Relaxed structures from a DFT study of Cu on Ga's site in GaN (P63mc)

They can include metastable forms and reference structures, such as a clean host or a free molecule. Learned potentials proposed many of the starting structures, and made any amorphous part.

A periodic cell (CuGa35N36, charge +1, net moment 3 μB), relaxed in HSE06:
72
Lattice="9.5516 0 0 4.7758 8.2719 0 0 0 10.3689" pbc="T T T"
Ga 3.203 1.87 0.018
Ga 6.359 1.868 0.018
Ga 4.787 4.603 0.004
Ga 7.946 4.603 0.011
Ga 11.18 4.595 0.016
Ga 6.369 7.333 0.011
Ga 12.755 7.328 0.016
Ga 9.556 7.353 0.008
N 9.554 1.833 1.948
N 3.192 1.841 1.955
N 6.366 1.841 1.955
N 4.78 4.595 1.954
N 7.96 4.595 1.952
N 11.153 4.594 1.955
N 6.373 7.346 1.951
N 12.739 7.345 1.954
N 9.556 7.352 1.956
Ga 1.619 0.903 2.582
Ga 4.779 0.915 2.602
Ga 7.939 0.903 2.586
Ga 3.193 3.678 2.604
Ga 6.368 3.679 2.602
Ga 9.555 3.7 2.585
Ga 4.781 6.429 2.6
Ga 7.966 6.433 2.598
Ga 11.143 6.433 2.6
N 1.597 0.923 4.532
N 7.968 0.922 4.535
N 9.56 3.676 4.535
N 4.785 6.436 4.548
N 7.968 6.436 4.548
N 11.152 6.436 4.549
N 4.784 0.921 4.551
N 3.193 3.68 4.551
N 6.377 3.68 4.55
Ga 3.192 1.842 5.179
Ga 6.375 1.843 5.181
Ga 9.559 1.839 5.169
Ga 4.784 4.599 5.186
Ga 7.966 4.599 5.181
Ga 11.153 4.598 5.181
Ga 6.375 7.354 5.179
Ga 9.559 7.355 5.186
Ga 12.745 7.352 5.179
N 3.184 1.837 7.139
N 6.37 1.837 7.14
N 9.552 1.834 7.126
N 4.779 4.594 7.138
N 7.964 4.592 7.141
N 11.145 4.591 7.141
N 6.371 7.354 7.139
N 9.554 7.351 7.14
N 12.738 7.351 7.138
Ga 1.589 0.921 7.747
Ga 7.964 0.918 7.746
Ga 9.555 3.667 7.747
Ga 4.777 0.916 7.767
Ga 3.19 3.677 7.771
Ga 6.368 3.677 7.771
Ga 4.779 6.431 7.769
Ga 7.964 6.434 7.77
Ga 11.144 6.432 7.767
N 1.611 0.923 9.726
N 4.78 0.92 9.729
N 7.946 0.912 9.725
N 3.2 3.684 9.727
N 6.374 3.682 9.727
N 9.564 3.691 9.722
N 4.785 6.437 9.725
N 7.969 6.437 9.727
N 11.147 6.434 9.728
Cu 9.551 1.837 10.362

A periodic cell (CuGa35N36, net moment 2 μB), relaxed in HSE06:
72
Lattice="9.5516 0 0 4.7758 8.2719 0 0 0 10.3689" pbc="T T T"
Ga 6.387 1.858 0.008
Ga 4.774 4.588 0
Ga 7.956 4.608 0.01
Ga 11.146 4.595 0.009
Ga 12.763 7.348 0.005
N 3.186 1.838 1.949
N 6.367 1.843 1.955
N 9.547 1.861 1.951
N 4.773 4.593 1.953
N 7.95 4.606 1.961
N 11.147 4.602 1.958
N 6.368 7.349 1.952
N 9.555 7.355 1.953
N 12.74 7.355 1.954
Ga 1.592 0.918 2.569
Ga 4.777 0.92 2.591
Ga 7.96 0.925 2.578
Ga 3.182 3.675 2.593
Ga 6.366 3.68 2.597
Ga 9.546 3.692 2.582
Ga 4.778 6.432 2.592
Ga 7.961 6.44 2.596
Ga 11.147 6.438 2.594
N 1.596 0.923 4.53
N 4.784 0.924 4.545
N 7.97 0.925 4.537
N 3.187 3.679 4.547
N 6.374 3.68 4.55
N 9.557 3.684 4.541
N 4.781 6.434 4.544
N 7.968 6.439 4.548
N 11.152 6.439 4.548
Ga 3.188 1.84 5.179
Ga 6.377 1.841 5.183
Ga 9.561 1.845 5.177
Ga 4.779 4.597 5.185
Ga 7.966 4.6 5.186
Ga 11.147 4.599 5.186
Ga 6.373 7.355 5.176
Ga 9.559 7.358 5.186
Ga 12.744 7.358 5.181
N 3.188 1.831 7.133
N 6.375 1.835 7.139
N 9.563 1.836 7.132
N 4.774 4.588 7.138
N 7.961 4.59 7.139
N 11.141 4.591 7.144
N 6.37 7.34 7.126
N 12.74 7.35 7.136
N 9.556 7.35 7.139
Ga 1.6 0.903 7.776
Ga 4.782 0.917 7.776
Ga 7.976 0.919 7.765
Ga 3.182 3.669 7.776
Ga 6.369 3.675 7.777
Ga 9.549 3.668 7.791
Ga 4.78 6.426 7.773
Ga 7.963 6.43 7.779
Ga 11.147 6.431 7.777
N 1.634 0.859 9.712
N 4.798 0.923 9.731
N 7.963 0.911 9.726
N 3.181 3.67 9.73
N 6.371 3.683 9.73
N 9.532 3.722 9.748
N 4.786 6.422 9.727
N 7.975 6.433 9.729
N 11.16 6.44 9.732
Cu 9.609 1.856 10.344
Ga 3.183 1.831 10.365
Ga 6.38 7.336 10.365
Ga 9.56 7.354 10.367

A periodic cell (CuGa35N36, charge -1, net moment 1 μB), relaxed in HSE06:
72
Lattice="9.5516 0 0 4.7758 8.2719 0 0 0 10.3689" pbc="T T T"
Cu 9.547 1.828 0.006
N 6.376 1.837 1.949
N 9.556 7.352 1.949
N 3.189 1.834 1.952
N 4.777 4.593 1.952
N 7.96 4.598 1.957
N 11.147 4.598 1.953
N 6.372 7.348 1.957
N 12.741 7.356 1.95
N 9.565 1.845 2.052
Ga 1.584 0.923 2.593
Ga 4.782 0.921 2.581
Ga 7.983 0.93 2.589
Ga 3.182 3.672 2.584
Ga 6.374 3.674 2.585
Ga 9.554 3.666 2.592
Ga 4.779 6.435 2.585
Ga 7.963 6.433 2.588
Ga 11.151 6.435 2.582
N 4.786 0.922 4.54
N 3.191 3.679 4.542
N 6.375 3.68 4.541
N 4.784 6.434 4.541
N 7.97 6.438 4.543
N 11.152 6.439 4.54
N 1.613 0.916 4.558
N 7.961 0.918 4.554
N 9.56 3.694 4.558
Ga 3.194 1.839 5.186
Ga 6.376 1.841 5.183
Ga 9.563 1.844 5.171
Ga 4.782 4.597 5.182
Ga 7.968 4.601 5.186
Ga 11.151 4.602 5.187
Ga 6.377 7.355 5.186
Ga 9.561 7.357 5.183
Ga 12.744 7.356 5.183
N 3.191 1.837 7.134
N 6.367 1.839 7.13
N 9.558 1.839 7.12
N 4.775 4.591 7.136
N 7.953 4.596 7.131
N 11.15 4.597 7.135
N 6.368 7.342 7.131
N 12.739 7.346 7.13
N 9.554 7.351 7.138
Ga 1.589 0.915 7.79
Ga 4.78 0.92 7.784
Ga 7.972 0.922 7.773
Ga 3.182 3.672 7.78
Ga 6.37 3.674 7.779
Ga 9.55 3.673 7.794
Ga 4.778 6.432 7.779
Ga 7.96 6.431 7.787
Ga 11.149 6.432 7.785
N 1.638 0.87 9.702
N 4.789 0.926 9.734
N 7.951 0.908 9.693
N 3.182 3.673 9.732
N 6.369 3.68 9.731
N 9.538 3.746 9.703
N 4.782 6.427 9.731
N 7.965 6.436 9.734
N 11.158 6.439 9.734
Ga 3.166 1.824 10.36
Ga 6.4 1.837 10.358
Ga 4.774 4.591 10.364
Ga 7.976 4.595 10.364
Ga 11.124 4.587 10.361
Ga 6.375 7.363 10.364
Ga 9.559 7.355 10.358
Ga 12.752 7.375 10.358

A periodic cell (CuGa35N36, charge -2), relaxed in HSE06:
72
Lattice="9.5516 0 0 4.7758 8.2719 0 0 0 10.3689" pbc="T T T"
Cu 9.575 1.854 0.072
N 9.554 7.351 1.947
N 3.19 1.835 1.955
N 6.367 1.835 1.954
N 4.779 4.594 1.952
N 7.962 4.597 1.956
N 11.147 4.597 1.956
N 6.373 7.349 1.956
N 12.735 7.348 1.954
N 9.553 1.835 2.116
Ga 1.577 0.928 2.582
Ga 4.779 0.919 2.578
Ga 7.98 0.927 2.582
Ga 3.181 3.671 2.578
Ga 6.377 3.671 2.578
Ga 9.555 3.653 2.581
Ga 4.778 6.441 2.579
Ga 7.961 6.431 2.578
Ga 11.148 6.431 2.577
N 4.784 0.919 4.539
N 3.194 3.681 4.538
N 6.374 3.68 4.538
N 4.784 6.435 4.538
N 7.97 6.438 4.539
N 11.149 6.438 4.538
N 1.618 0.913 4.56
N 7.951 0.912 4.559
N 9.561 3.699 4.559
Ga 3.194 1.839 5.186
Ga 6.374 1.839 5.186
Ga 9.559 1.841 5.16
Ga 4.784 4.599 5.182
Ga 7.969 4.6 5.186
Ga 11.151 4.601 5.186
Ga 6.378 7.356 5.186
Ga 9.559 7.355 5.187
Ga 12.74 7.355 5.186
N 3.195 1.843 7.126
N 6.362 1.842 7.126
N 9.554 1.836 7.106
N 4.779 4.594 7.133
N 7.953 4.597 7.126
N 11.156 4.597 7.127
N 6.369 7.341 7.126
N 12.739 7.341 7.126
N 9.554 7.351 7.14
Ga 1.586 0.923 7.8
Ga 4.778 0.924 7.797
Ga 7.97 0.922 7.801
Ga 3.184 3.673 7.782
Ga 6.373 3.672 7.781
Ga 9.554 3.665 7.8
Ga 4.778 6.437 7.781
Ga 7.957 6.429 7.797
Ga 11.151 6.429 7.797
N 1.692 0.867 9.679
N 4.783 0.931 9.74
N 7.881 0.872 9.681
N 3.197 3.682 9.73
N 6.37 3.681 9.729
N 9.558 3.786 9.679
N 4.782 6.431 9.729
N 7.959 6.431 9.739
N 11.159 6.431 9.739
Ga 9.557 7.354 10.347
Ga 3.156 1.827 10.355
Ga 6.41 1.826 10.354
Ga 4.783 4.598 10.361
Ga 7.995 4.574 10.355
Ga 11.122 4.574 10.355
Ga 6.368 7.392 10.356
Ga 12.748 7.393 10.354

A periodic cell (CuGa35N36, charge +1, net moment 3 μB), relaxed in DD-RSH-CAM:
72
Lattice="9.5516 0 0 4.7758 8.2719 0 0 0 10.3689" pbc="T T T"
Cu 9.566 1.818 0.044
Ga 3.209 1.877 0.031
Ga 6.353 1.877 0.03
Ga 4.787 4.604 0.005
Ga 7.924 4.617 0.024
Ga 11.2 4.604 0.031
Ga 6.37 7.333 0.019
Ga 12.753 7.324 0.024
Ga 9.555 7.351 0.01
N 9.553 1.841 1.94
N 3.189 1.842 1.963
N 6.365 1.842 1.961
N 4.779 4.598 1.954
N 7.958 4.598 1.958
N 11.153 4.595 1.961
N 12.739 7.348 1.959
N 6.37 7.35 1.96
N 9.554 7.351 1.954
Ga 1.594 0.919 2.59
Ga 4.778 0.913 2.599
Ga 7.963 0.92 2.587
Ga 3.194 3.68 2.606
Ga 6.367 3.681 2.603
Ga 9.554 3.674 2.587
Ga 4.78 6.432 2.606
Ga 7.966 6.436 2.601
Ga 11.143 6.436 2.6
N 1.601 0.921 4.548
N 4.783 0.92 4.547
N 7.967 0.921 4.544
N 6.374 3.68 4.55
N 9.559 3.677 4.544
N 11.15 6.436 4.548
N 3.196 3.679 4.552
N 4.786 6.436 4.553
N 7.969 6.437 4.55
Ga 3.195 1.842 5.177
Ga 6.372 1.842 5.172
Ga 9.559 1.837 5.167
Ga 4.784 4.598 5.188
Ga 7.965 4.599 5.17
Ga 11.154 4.597 5.169
Ga 6.377 7.351 5.18
Ga 9.559 7.355 5.181
Ga 12.742 7.351 5.174
N 3.189 1.836 7.136
N 6.368 1.837 7.132
N 9.553 1.824 7.141
N 4.779 4.593 7.145
N 7.96 4.59 7.135
N 11.148 4.589 7.133
N 6.373 7.344 7.14
N 9.554 7.348 7.14
N 12.736 7.341 7.134
Ga 1.605 0.909 7.74
Ga 7.952 0.907 7.727
Ga 9.554 3.668 7.704
Ga 4.78 0.914 7.757
Ga 3.189 3.674 7.768
Ga 6.369 3.674 7.768
Ga 4.778 6.43 7.77
Ga 7.966 6.428 7.769
Ga 11.143 6.427 7.761
N 1.653 0.9 9.707
N 4.781 0.917 9.725
N 7.905 0.892 9.701
N 3.202 3.683 9.729
N 6.372 3.683 9.729
N 9.562 3.769 9.687
N 4.784 6.439 9.733
N 7.968 6.438 9.73
N 11.145 6.433 9.727

A periodic cell (CuGa35N36, net moment 2 μB), relaxed in DD-RSH-CAM:
72
Lattice="9.5516 0 0 4.7758 8.2719 0 0 0 10.3689" pbc="T T T"
Ga 3.186 1.832 0
Ga 6.351 1.88 0.024
Cu 9.713 1.932 0.037
Ga 7.961 4.612 0.003
Ga 6.382 7.344 0.005
Ga 12.76 7.314 0.022
N 3.187 1.832 1.954
N 6.37 1.84 1.961
N 9.557 1.833 1.976
N 4.774 4.59 1.953
N 7.96 4.596 1.96
N 11.143 4.594 1.955
N 6.371 7.345 1.96
N 12.741 7.348 1.961
N 9.557 7.352 1.951
Ga 1.59 0.915 2.591
Ga 4.777 0.916 2.593
Ga 7.974 0.923 2.586
Ga 3.182 3.672 2.589
Ga 6.37 3.682 2.595
Ga 9.55 3.67 2.591
Ga 4.784 6.428 2.594
Ga 7.965 6.433 2.592
Ga 11.144 6.431 2.592
N 4.782 0.92 4.546
N 7.968 0.921 4.549
N 3.189 3.677 4.545
N 6.373 3.682 4.546
N 4.785 6.432 4.545
N 7.969 6.437 4.547
N 11.15 6.435 4.545
N 1.602 0.919 4.551
N 9.558 3.681 4.551
Ga 3.19 1.839 5.183
Ga 6.372 1.843 5.17
Ga 9.564 1.843 5.178
Ga 4.779 4.596 5.183
Ga 7.965 4.6 5.182
Ga 11.15 4.597 5.183
Ga 6.375 7.353 5.183
Ga 9.559 7.355 5.184
Ga 12.744 7.351 5.17
N 3.187 1.835 7.138
N 6.366 1.841 7.127
N 9.561 1.84 7.144
N 4.773 4.589 7.138
N 7.954 4.596 7.132
N 11.146 4.594 7.136
N 6.368 7.343 7.134
N 12.74 7.345 7.126
N 9.555 7.35 7.14
Ga 7.966 0.919 7.712
Ga 1.601 0.906 7.782
Ga 4.78 0.918 7.769
Ga 3.182 3.672 7.775
Ga 6.369 3.677 7.77
Ga 9.547 3.689 7.781
Ga 4.779 6.429 7.769
Ga 7.962 6.432 7.779
Ga 11.148 6.432 7.771
N 7.842 0.849 9.674
N 1.649 0.863 9.719
N 4.799 0.924 9.728
N 3.183 3.674 9.732
N 6.369 3.688 9.729
N 9.534 3.761 9.713
N 4.787 6.428 9.727
N 7.97 6.44 9.731
N 11.16 6.447 9.729
Ga 4.774 4.595 10.367
Ga 11.14 4.6 10.367
Ga 9.559 7.355 10.365

A periodic cell (CuGa35N36, charge -1, net moment 1 μB), relaxed in DD-RSH-CAM:
72
Lattice="9.5516 0 0 4.7758 8.2719 0 0 0 10.3689" pbc="T T T"
N 6.375 1.837 1.948
N 9.554 7.351 1.948
N 12.741 7.355 1.949
N 3.188 1.835 1.952
N 4.778 4.593 1.952
N 7.961 4.596 1.957
N 11.147 4.597 1.954
N 6.372 7.35 1.956
N 9.565 1.844 2.053
Ga 1.587 0.923 2.596
Ga 4.782 0.92 2.579
Ga 7.979 0.928 2.59
Ga 3.184 3.673 2.584
Ga 6.373 3.674 2.584
Ga 9.555 3.668 2.597
Ga 4.779 6.435 2.584
Ga 7.962 6.433 2.587
Ga 11.15 6.435 2.58
N 4.786 0.922 4.538
N 3.192 3.679 4.543
N 6.376 3.681 4.541
N 4.785 6.435 4.541
N 7.97 6.438 4.543
N 11.153 6.439 4.539
N 1.611 0.917 4.561
N 7.963 0.919 4.555
N 9.561 3.692 4.561
Ga 3.195 1.839 5.186
Ga 6.375 1.841 5.181
Ga 9.562 1.843 5.178
Ga 4.783 4.598 5.182
Ga 7.968 4.601 5.188
Ga 11.151 4.602 5.187
Ga 6.377 7.355 5.187
Ga 9.561 7.356 5.181
Ga 12.743 7.355 5.182
N 3.191 1.838 7.134
N 6.366 1.839 7.128
N 9.556 1.837 7.128
N 4.777 4.593 7.137
N 7.954 4.596 7.133
N 11.15 4.597 7.135
N 6.368 7.343 7.133
N 12.739 7.346 7.128
N 9.553 7.351 7.135
Ga 1.593 0.915 7.792
Ga 4.78 0.919 7.783
Ga 7.965 0.919 7.781
Ga 3.183 3.673 7.779
Ga 6.371 3.673 7.779
Ga 9.552 3.675 7.795
Ga 4.777 6.433 7.779
Ga 7.96 6.431 7.785
Ga 11.149 6.433 7.783
N 1.649 0.875 9.706
N 4.786 0.923 9.731
N 7.938 0.902 9.697
N 3.185 3.675 9.732
N 6.37 3.678 9.733
N 9.546 3.752 9.707
N 4.78 6.43 9.733
N 7.965 6.436 9.734
N 11.154 6.438 9.731
Ga 3.176 1.824 10.358
Ga 6.393 1.829 10.353
Cu 9.541 1.824 10.365
Ga 4.777 4.593 10.363
Ga 7.976 4.596 10.361
Ga 11.131 4.595 10.359
Ga 6.377 7.364 10.361
Ga 9.559 7.355 10.355
Ga 12.742 7.375 10.353

A periodic cell (CuGa35N36, charge -2), relaxed in DD-RSH-CAM:
72
Lattice="9.5516 0 0 4.7758 8.2719 0 0 0 10.3689" pbc="T T T"
Cu 9.573 1.853 0.066
N 9.554 7.351 1.947
N 3.189 1.835 1.956
N 6.367 1.835 1.955
N 4.779 4.594 1.953
N 7.962 4.596 1.957
N 11.147 4.596 1.956
N 6.372 7.349 1.957
N 12.735 7.349 1.955
N 9.553 1.835 2.126
Ga 1.577 0.928 2.585
Ga 4.779 0.919 2.577
Ga 7.98 0.927 2.584
Ga 3.181 3.671 2.578
Ga 6.377 3.671 2.578
Ga 9.555 3.654 2.585
Ga 4.778 6.441 2.579
Ga 7.96 6.431 2.577
Ga 11.148 6.431 2.576
N 4.784 0.919 4.539
N 3.195 3.681 4.539
N 6.375 3.68 4.538
N 4.784 6.435 4.539
N 7.97 6.438 4.539
N 11.149 6.438 4.538
N 1.619 0.913 4.562
N 7.95 0.912 4.561
N 9.561 3.7 4.562
Ga 3.194 1.84 5.186
Ga 6.373 1.839 5.185
Ga 9.559 1.841 5.16
Ga 4.784 4.599 5.182
Ga 7.969 4.601 5.185
Ga 11.152 4.601 5.186
Ga 6.378 7.356 5.186
Ga 9.559 7.355 5.185
Ga 12.74 7.355 5.185
N 3.195 1.843 7.126
N 6.361 1.842 7.125
N 9.553 1.836 7.108
N 4.778 4.594 7.135
N 7.952 4.597 7.126
N 11.156 4.597 7.127
N 6.369 7.34 7.126
N 12.739 7.34 7.126
N 9.554 7.351 7.139
Ga 1.587 0.922 7.799
Ga 4.778 0.923 7.795
Ga 7.969 0.921 7.8
Ga 3.184 3.673 7.782
Ga 6.373 3.672 7.781
Ga 9.554 3.667 7.799
Ga 4.778 6.437 7.781
Ga 7.957 6.429 7.796
Ga 11.151 6.429 7.795
N 1.701 0.862 9.677
N 4.783 0.93 9.739
N 7.871 0.866 9.679
N 3.197 3.682 9.732
N 6.37 3.68 9.73
N 9.558 3.797 9.677
N 4.782 6.431 9.73
N 7.959 6.431 9.738
N 11.158 6.431 9.738
Ga 9.557 7.353 10.346
Ga 3.16 1.825 10.353
Ga 6.406 1.825 10.352
Ga 4.784 4.598 10.361
Ga 7.994 4.578 10.354
Ga 11.123 4.579 10.354
Ga 6.371 7.389 10.354
Ga 12.745 7.391 10.353
